K4HfCS6 (Imm2)

This crystal was modelled from K4TiCO6 (C2; itself made from Li2CO3 by substitution) by replacing Ti by Hf, then replacing O by S.

How was it computed?
Structure relaxed by r2SCAN in our DFT code. Also run on that structure: the hybrid HSE06@PBE (GPAW). Relaxed separately: PBEsol (our DFT code).

Computing times, on virtual CPUs of a shared Intel Xeon (Granite Rapids) server
Method | k-points | One run
r2SCAN (our DFT code) | 5×5×5 | 2.7 min on 2 CPUs
PBEsol (our DFT code) | 5×5×5 | 2.8 min on 1 CPU
r2SCAN+rVV10 (our DFT code) | 5×5×5 | 2.2 min on 1 CPU
HSE06@PBE (GPAW) | 3×3×3 | not given
One run is the wall time to compute the 12-atom cell from scratch, at fixed geometry with those k-points, plus any analysis of its bands, orbitals and charges, which differs between methods.

The formation energy's elemental references include diamond-cubic C and the S8 molecule.

Where are the atoms?
The crystal is orthorhombic (Imm2). Its primitive cell in POSCAR format:
K4HfCS6
1.0
6.9918 -3.7311 -0.313
6.9918 3.7311 -0.313
-4.4776 0 6.8446
C S K Hf
1 6 4 1
Direct
0.0259 0.9741 0.5
0.6739 0.3261 0
0.2552 0.7448 0.5
0.34 0.0125 0.1762
0.9875 0.66 0.8238
0.8952 0.1048 0.6761
0.8952 0.1048 0.3239
0.652 0.6864 0.4122
0.3136 0.348 0.5878
0.3136 0.348 0.0737
0.652 0.6864 0.9263
0.9959 0.0041 0

What is known of its stability?
At 0 K, r2SCAN finds no imaginary vibration at the zone centre, though the machine-learned potential MACE-MPA-0 finds almost no stiffness against one strain.

What does the calculation predict?
Property | Method and value
Band gap (eV) | r2SCAN gives 2.20, HSE06@PBE gives 2.98, PBEsol gives 1.84
Formation energy (eV/atom) | r2SCAN gives −1.139, PBEsol gives −0.959
Volume per atom (Å³) | r2SCAN gives 28.89, PBEsol gives 28.11
Bulk modulus (GPa) | PBEsol gives 22

In r2SCAN the gap is indirect; the valence edge is mainly S p; the conduction edge is mainly S p and C p.